Relaxed structures: Zn6S2Se3Te

One point defect at a time was put into Zn6S2Se3Te: S vacancy (site 2 of 2); Zn vacancy (site 1 of 6); Se interstitial. The perfect cell has 24 atoms. Its lattice was held, and the atoms relaxed.

Zn6S2Se3Te (Pm), relaxed in PBEsol (VASP):
{"group": "Pm", "cell": {"a": 6.877, "b": 3.976, "c": 9.729, "beta": 90.12}, "sites": [["S", "1b", 0.5052, 0.5, 0.499], ["S", "1b", 0.8272, 0.5, 0.1665], ["Se", "1a", 0.3388, 0, 0.1771], ["Se", "1a", 0.6651, 0, 0.8342], ["Se", "1a", 0.9968, 0, 0.4879], ["Te", "1b", 0.168, 0.5, 0.8363], ["Zn", "1a", 0.3463, 0, 0.4273], ["Zn", "1a", 0.675, 0, 0.0871], ["Zn", "1a", 0.9845, 0, 0.7362], ["Zn", "1b", 0.1568, 0.5, 0.1033], ["Zn", "1b", 0.5147, 0.5, 0.7382], ["Zn", "1b", 0.8215, 0.5, 0.4069]]}

A neutral S vacancy (site 2 of 2) in Zn6S2Se3Te (Pm), 24-atom cell, relaxed in r2SCAN (VASP):
23
Lattice="-6.9146 -4.0015 0.0047 6.9146 -4.0015 -0.0047 -0.0174 4.0015 9.777" pbc="T T T"
Te -1.135 -2.001 1.387
Te -1.151 -6.002 1.617
Se -4.608 -3.996 1.656
Se 2.307 -4.007 1.651
Zn 0.049 -3.945 2.567
Zn -3.5 -2.001 2.611
Zn 3.378 -2.001 2.565
Zn 0.049 -0.057 2.567
S 3.37 -2.001 4.894
Se -0.071 -3.993 4.989
S -3.704 -2.001 4.951
Se -0.071 -0.008 4.989
Zn -2.494 -3.922 5.566
Zn -2.494 -0.079 5.566
Zn 1.158 -2.001 5.715
Zn 0.859 2.001 6.243
Se -2.309 0.036 8.011
Se 4.605 -0.036 8.006
S 1.135 -2.001 8.12
Zn -0.539 2.001 8.373
Zn -1.195 -2.001 8.804
Zn 2.477 -0.352 9.052
Zn -4.438 0.352 9.056

A neutral S vacancy (site 2 of 2) in Zn6S2Se3Te (Pm), 24-atom cell, relaxed in PBEsol (VASP):
23
Lattice="-6.8772 -3.9757 0.0032 6.8772 -3.9757 -0.0032 -0.0152 3.9757 9.7286" pbc="T T T"
Te -1.145 -1.988 1.359
Te -1.147 -5.964 1.608
Se 2.285 -3.979 1.649
Se -4.592 -3.973 1.652
Zn 0.037 -3.91 2.556
Zn -3.491 -1.988 2.595
Zn 3.358 -1.988 2.555
Zn 0.037 -0.066 2.556
S -3.693 -1.988 4.936
S 3.351 -1.988 4.874
Se -0.073 -3.97 4.971
Se -0.073 -0.006 4.971
Zn -2.485 -3.904 5.545
Zn -2.485 -0.072 5.545
Zn 1.155 -1.988 5.697
Zn 0.898 1.988 6.178
Se 4.602 -0.053 7.973
Se -2.276 0.053 7.976
S 1.126 -1.988 8.079
Zn -0.504 1.988 8.322
Zn -1.182 -1.988 8.755
Zn 2.461 -0.34 9.004
Zn -4.416 0.34 9.007

A neutral Zn vacancy (site 1 of 6) in Zn6S2Se3Te (Pm), 24-atom cell, relaxed in r2SCAN (VASP):
23
Lattice="-6.9146 -4.0015 0.0047 6.9146 -4.0015 -0.0047 -0.0174 4.0015 9.777" pbc="T T T"
Te -1.164 -6.002 1.601
Se 2.375 -4.064 1.616
Se -4.539 -3.939 1.62
Te -1.389 -2.001 1.675
Zn 3.266 -2.001 2.528
Zn 0.183 -3.963 2.593
Zn 0.183 -0.038 2.593
S -3.495 -2.001 4.879
S 3.43 -2.001 4.878
Se 0.013 -4.004 5.001
Se 0.013 0.003 5.001
Zn -2.444 -3.938 5.581
Zn -2.444 -0.064 5.581
Zn -5.61 -2.001 5.784
Zn 1.247 -2.001 5.784
Se 4.562 -0.007 8.049
S 1.192 -2.001 8.141
Se -2.352 0.007 8.054
S 1.148 2.001 8.149
Zn -1.092 -2.001 8.724
Zn -1.111 2.001 8.818
Zn 2.225 0.029 8.946
Zn -4.689 -0.029 8.95

A neutral Zn vacancy (site 1 of 6) in Zn6S2Se3Te (Pm), 24-atom cell, relaxed in PBEsol (VASP):
23
Lattice="-6.8772 -3.9757 0.0032 6.8772 -3.9757 -0.0032 -0.0152 3.9757 9.7286" pbc="T T T"
Te -1.151 -5.964 1.591
Se 2.399 -4.08 1.619
Se -4.478 -3.871 1.622
Te -1.432 -1.988 1.681
Zn 3.243 -1.988 2.507
Zn 0.192 -3.922 2.572
Zn 0.192 -0.054 2.572
S -3.482 -1.988 4.818
S 3.413 -1.988 4.848
Se 0.01 -3.98 4.975
Se 0.01 0.004 4.975
Zn -2.436 -3.909 5.548
Zn -2.436 -0.067 5.548
Zn -5.577 -1.988 5.762
Zn 1.242 -1.988 5.755
Se -2.342 0.005 8.009
Se 4.535 -0.005 8.005
S 1.191 -1.988 8.102
S 1.139 1.988 8.121
Zn -1.081 -1.988 8.682
Zn -1.112 1.988 8.789
Zn -4.664 -0.028 8.915
Zn 2.213 0.028 8.912

A neutral Se interstitial in Zn6S2Se3Te (Pm), 24-atom cell, relaxed in r2SCAN (VASP):
25
Lattice="-6.9146 -4.0015 0.0047 6.9146 -4.0015 -0.0047 -0.0174 4.0015 9.777" pbc="T T T"
Se 2.319 -4.086 1.429
Se -4.604 -3.981 1.45
Te -1.127 -2.015 1.507
Te -1.011 -5.912 1.663
Zn 3.424 -1.983 2.018
Zn -3.515 -2.042 2.446
Zn 0.128 -0.034 2.467
Zn 0.216 -3.879 2.615
Se 3.164 -2.906 4.184
S -3.526 -2.174 4.782
Se 0.046 0.016 4.89
Se 0.047 -3.953 5.03
Zn -2.269 -0.334 5.483
Zn -2.236 -3.811 5.717
Zn -5.673 -2.001 5.739
Zn 1.046 -1.885 5.949
S 3.367 -1.61 5.946
Se -2.346 -0.017 7.936
S 1.178 1.979 8.058
S 1.062 -2.016 8.234
Se 4.618 0.116 8.184
Zn -1.112 2.01 8.653
Zn -4.689 0.003 8.772
Zn 2.222 -0.045 8.776
Zn -1.135 -1.879 8.903

A neutral Se interstitial in Zn6S2Se3Te (Pm), 24-atom cell, relaxed in PBEsol (VASP):
25
Lattice="-6.8772 -3.9757 0.0032 6.8772 -3.9757 -0.0032 -0.0152 3.9757 9.7286" pbc="T T T"
Se 2.335 -4.034 1.422
Se -4.579 -3.942 1.432
Te -1.127 -2.014 1.488
Te -0.967 -5.868 1.669
Zn 3.444 -1.933 2.017
Zn -3.498 -2.018 2.437
Zn 0.132 -0.055 2.458
Zn 0.248 -3.832 2.61
Se 3.101 -2.902 4.144
S -3.524 -2.165 4.755
Se 0.042 0.021 4.866
Se 0.045 -3.912 5.009
Zn -2.269 -0.332 5.443
Zn -2.237 -3.796 5.674
Zn -5.654 -1.977 5.711
Zn 1.054 -1.862 5.923
S 3.373 -1.64 5.957
Se -2.335 -0.032 7.891
S 1.165 1.966 8.02
Se 4.585 0.102 8.139
S 1.054 -2.005 8.2
Zn -1.112 1.983 8.602
Zn -4.663 0.001 8.72
Zn 2.201 -0.043 8.725
Zn -1.134 -1.88 8.87
